Rb3KSn2I12 (P1)

Rb3KSn2I12 was derived from K2SnCl6 (Fm-3m) by replacing Cl by I, then relaxing it anew from a structure of space group P21/c, then replacing 75% of the K by Rb in an ordered pattern.

VASP relaxed the cell in r2SCAN, with PBE PAW potentials (K_sv, Rb_sv, Sn_d, I), a 450 eV cutoff, Gaussian smearing of 0.02 eV. That geometry also served for the hybrid HSE06@PBE (GPAW).

Computing times, on virtual CPUs of a shared Intel Xeon server
Method | k-points | One run
r2SCAN (VASP) | 3×3×2 | not given
r2SCAN (GPAW) | 3×3×2 | 40 min on 8 CPUs
rSCAN (GPAW) | 3×3×2 | 50 min on 8 CPUs
HSE06@PBE (GPAW) | 2×2×1 | 2.5 min on 6 CPUs
One run is the wall time to compute the 18-atom cell from scratch, at fixed geometry with those k-points, plus any analysis of its bands, orbitals and charges, which differs between methods.

Spin-orbit coupling is left out of the properties listed below, though the crystal holds I. The formation energy's elemental references include the I2 molecule.

The crystal is triclinic (P1). Its primitive cell in POSCAR format:
Rb3KSn2I12
1.0
8.1404 0.0141 0.0149
0.0145 8.3258 0.0091
-8.0548 -0.0028 11.6984
I Rb K Sn
12 3 1 2
Direct
0.7763 0.7133 0.9768
0.681 0.199 0.9686
0.7722 0.7857 0.473
0.2237 0.2143 0.5238
0.6725 0.3052 0.4595
0.3196 0.7009 0.5333
0.8205 0.9971 0.759
0.3196 0.7966 0.035
0.1822 0.9954 0.2448
0.2253 0.2856 0.0293
0.1773 0.4948 0.7406
0.8287 0.5055 0.2563
0.7274 0.4384 0.7494
0.7286 0.0621 0.2483
0.272 0.9376 0.7511
0.2732 0.5689 0.2513
0.9987 0.5008 0.4977
0.0011 0.9986 0.0021

Band gap (eV): r2SCAN gives 1.01, HSE06@PBE gives 1.43
Formation energy (eV/atom): r2SCAN gives −1.171
Volume per atom (Å³): r2SCAN gives 44.10
Harmonic-mean electron mass (m_e): r2SCAN gives 0.607

In r2SCAN the gap is nearly direct in this ordered cell; the valence edge is mainly I p; the conduction edge is mainly I p and Sn s. Local-orbital PBEsol+D3(BJ) in the program SIESTA has no result, as its relaxation didn't settle in 14 steps.

At 0 K, the machine-learned potential MACE-MPA-0 finds no imaginary vibration in a supercell of 72 atoms.